Crystal record: Pt6Ge2Si (P-62m)

The starting structure is that of Pt2Ge (P-62m), with 1/3 of the Ge replaced by Si in one ordered arrangement.

How was it computed?
VASP relaxed the cell in LDA, with PBE PAW potentials (Si, Ge_d, Pt), a 500 eV cutoff, Gaussian smearing of 0.1 eV. A copy was also relaxed with the machine-learned potential SevenNet-0.

Computing times, on virtual CPUs of a shared server
Method | k-points | One run
LDA (VASP) | 6×6×10 | 2.7 min on 1 CPU
r2SCAN (VASP) | 6×6×10 | 3.8 min on 2 CPUs
SevenNet-0 | n/a | under 1 s on 1 CPU
One run is the wall time to compute the 9-atom cell from scratch, at fixed geometry with those k-points, plus any analysis of its bands, orbitals and charges, which differs between methods.

The density of states is a broadened average over interpolated bands, and can be 20% or more from the value at the Fermi level itself. The k-mesh alone can make changes of about 3% in the density of states, so its trend here is hardly resolved.

Where are the atoms?
The crystal is hexagonal (P-62m). Its primitive cell in POSCAR format:
Pt6Ge2Si
1.0
5.7042 3.2933 0
-5.7042 3.2933 0
0 0 3.523
Si Ge Pt
1 2 6
Direct
0 0 0.5
0.6667 0.3333 0.9999
0.3333 0.6667 0.9999
0.6206 0 0.5
0.3794 0.3794 0.5
0 0.6206 0.5
0 0.2686 0
0.7314 0.7314 0
0.2686 0 0

What is known of its stability?
At 0 K, LDA finds no imaginary vibration at the zone centre, though SevenNet-0 finds it unstable against strain.

What does the calculation predict?
Method | Formation energy (eV/atom) | Volume per atom (Å³) | Density of states at E_F (states/eV per atom) | Highest phonon at Γ (cm⁻¹)
LDA | −0.477 | 14.71 | 0.21 | 335
SevenNet-0 | −0.457 | 15.62 | n/a | 332

It has no band gap in LDA.